Relaxed structures: Hf2V3Pt

One point defect at a time was put into Hf2V3Pt: Pt-on-V antisite; Pt-on-Hf antisite; Pt vacancy. The perfect cell has 24 atoms. Its lattice was held, and the atoms relaxed.

Hf2V3Pt (R-3m), relaxed in PBEsol (our DFT code):
{"group": "R-3m", "cell": {"a": 5.03, "c": 13.064}, "sites": [["Hf", "6c", 0, 0, 0.3748], ["Pt", "3a", 0, 0, 0], ["V", "9d", 0, 0.5, 0.5]]}

Hf2V3Pt (R-3m), relaxed in TM (VASP):
{"group": "R-3m", "cell": {"a": 5.062, "c": 13.065}, "sites": [["Hf", "6c", 0, 0, 0.3747], ["Pt", "3a", 0, 0, 0], ["V", "9d", 0, 0.5, 0.5]]}

Hf2V3Pt (R-3m), relaxed in r2SCAN+rVV10+SOC (our DFT code):
{"group": "R-3m", "cell": {"a": 5.058, "c": 13.057}, "sites": [["Hf", "6c", 0, 0, 0.3749], ["Pt", "3a", 0, 0, 0], ["V", "9d", 0, 0.5, 0.5]]}

A neutral Pt-on-V antisite in Hf2V3Pt (R-3m), 24-atom cell, relaxed in r2SCAN (our DFT code):
{"group": "C2/m", "cell": {"a": 10.518, "b": 10.159, "c": 7.312, "beta": 92.77}, "sites": [["Hf", "4i", 0.1241, 0, 0.6233], ["Hf", "4i", 0.1276, 0.5, 0.624], ["Hf", "8j", 0.1247, 0.2522, 0.8748], ["Pt", "2b", 0, 0.5, 0], ["Pt", "4h", 0, 0.2516, 0.5], ["Pt", "4i", 0.2447, 0, 0.9982], ["V", "2a", 0, 0, 0], ["V", "4f", 0.25, 0.25, 0.5], ["V", "8j", 0.1236, 0.1277, 0.2507], ["V", "8j", 0.132, 0.3756, 0.2538]]}

A neutral Pt-on-V antisite in Hf2V3Pt (R-3m), 24-atom cell, relaxed in PBEsol (our DFT code):
{"group": "C2/m", "cell": {"a": 10.469, "b": 10.061, "c": 7.26, "beta": 93.16}, "sites": [["Hf", "4i", 0.1235, 0, 0.6239], ["Hf", "4i", 0.1268, 0.5, 0.625], ["Hf", "8j", 0.1244, 0.2521, 0.8751], ["Pt", "2b", 0, 0.5, 0], ["Pt", "4h", 0, 0.2513, 0.5], ["Pt", "4i", 0.2455, 0, 0.9977], ["V", "2a", 0, 0, 0], ["V", "4f", 0.25, 0.25, 0.5], ["V", "8j", 0.1239, 0.1268, 0.2506], ["V", "8j", 0.1323, 0.3749, 0.2551]]}

A neutral Pt-on-V antisite in Hf2V3Pt (R-3m), 24-atom cell, relaxed in r2SCAN+rVV10+SOC (our DFT code):
{"group": "C2/m", "cell": {"a": 10.482, "b": 10.116, "c": 7.284, "beta": 92.83}, "sites": [["Hf", "4i", 0.1238, 0, 0.6236], ["Hf", "4i", 0.127, 0.5, 0.6247], ["Hf", "8j", 0.1246, 0.2522, 0.875], ["Pt", "2b", 0, 0.5, 0], ["Pt", "4h", 0, 0.2515, 0.5], ["Pt", "4i", 0.2449, 0, 0.998], ["V", "2a", 0, 0, 0], ["V", "4f", 0.25, 0.25, 0.5], ["V", "8j", 0.1238, 0.1275, 0.2507], ["V", "8j", 0.1319, 0.3755, 0.254]]}

A neutral Pt-on-Hf antisite in Hf2V3Pt (R-3m), 24-atom cell, relaxed in r2SCAN (our DFT code):
{"group": "R3m", "cell": {"a": 10.159, "c": 13.097}, "sites": [["Hf", "3a", 0, 0, 0.3707], ["Hf", "9b", 0.0017, 0.5008, 0.6246], ["Hf", "9b", 0.0083, 0.5041, 0.3744], ["Pt", "3a", 0, 0, 0.6129], ["Pt", "3a", 0, 0, 0.9996], ["Pt", "9b", 0.0018, 0.5009, 0.0025], ["V", "9b", 0.0836, 0.1671, 0.1652], ["V", "9b", 0.1723, 0.0861, 0.8339], ["V", "18c", 0.0867, 0.4162, 0.1692]]}

A neutral Pt-on-Hf antisite in Hf2V3Pt (R-3m), 24-atom cell, relaxed in PBEsol (our DFT code):
{"group": "R3m", "cell": {"a": 10.061, "c": 13.064}, "sites": [["Hf", "3a", 0, 0, 0.372], ["Hf", "9b", 0.0015, 0.5008, 0.6249], ["Hf", "9b", 0.0086, 0.5043, 0.3737], ["Pt", "3a", 0, 0, 0.616], ["Pt", "3a", 0, 0, 0.9997], ["Pt", "9b", 0.0013, 0.5006, 0.002], ["V", "9b", 0.0835, 0.1671, 0.1651], ["V", "9b", 0.1722, 0.0861, 0.834], ["V", "18c", 0.0867, 0.4167, 0.1689]]}

A neutral Pt-on-Hf antisite in Hf2V3Pt (R-3m), 24-atom cell, relaxed in TM (VASP):
{"group": "R3m", "cell": {"a": 10.125, "c": 13.065}, "sites": [["Hf", "3a", 0, 0, 0.3722], ["Hf", "9b", 0.0017, 0.5008, 0.6254], ["Hf", "9b", 0.008, 0.504, 0.3739], ["Pt", "3a", 0, 0, 0.0007], ["Pt", "3a", 0, 0, 0.618], ["Pt", "9b", 0.1667, 0.3334, 0.3346], ["V", "9b", 0.0836, 0.1672, 0.1663], ["V", "9b", 0.1694, 0.0847, 0.8336], ["V", "18c", 0.0861, 0.4177, 0.168]]}

A neutral Pt-on-Hf antisite in Hf2V3Pt (R-3m), 24-atom cell, relaxed in r2SCAN+rVV10+SOC (our DFT code):
{"group": "R3m", "cell": {"a": 10.116, "c": 13.057}, "sites": [["Hf", "3a", 0, 0, 0.3714], ["Hf", "9b", 0.0016, 0.5008, 0.6248], ["Hf", "9b", 0.008, 0.504, 0.3741], ["Pt", "3a", 0, 0, 0.6144], ["Pt", "3a", 0, 0, 0.9995], ["Pt", "9b", 0.002, 0.501, 0.0023], ["V", "9b", 0.0837, 0.1674, 0.1652], ["V", "9b", 0.1715, 0.0857, 0.8335], ["V", "18c", 0.0865, 0.4165, 0.1691]]}

A neutral Pt vacancy in Hf2V3Pt (R-3m), 24-atom cell, relaxed in r2SCAN (our DFT code):
{"group": "R-3m", "cell": {"a": 10.159, "c": 13.097}, "sites": [["Hf", "6c", 0, 0, 0.3757], ["Hf", "18h", 0.0076, 0.5038, 0.3753], ["Pt", "9e", 0, 0.5, 0], ["V", "18g", 0, 0.2534, 0.5], ["V", "18h", 0.0813, 0.1627, 0.1586]]}

A neutral Pt vacancy in Hf2V3Pt (R-3m), 24-atom cell, relaxed in PBEsol (our DFT code):
{"group": "R-3m", "cell": {"a": 10.061, "c": 13.064}, "sites": [["Hf", "6c", 0, 0, 0.3752], ["Hf", "18h", 0.0072, 0.5036, 0.3751], ["Pt", "9e", 0, 0.5, 0], ["V", "18g", 0, 0.253, 0.5], ["V", "18h", 0.0816, 0.1632, 0.1594]]}

A neutral Pt vacancy in Hf2V3Pt (R-3m), 24-atom cell, relaxed in r2SCAN+rVV10+SOC (our DFT code):
{"group": "R-3m", "cell": {"a": 10.116, "c": 13.057}, "sites": [["Hf", "6c", 0, 0, 0.3755], ["Hf", "18h", 0.0077, 0.5038, 0.3752], ["Pt", "9e", 0, 0.5, 0], ["V", "18g", 0, 0.2533, 0.5], ["V", "18h", 0.0813, 0.1627, 0.1582]]}
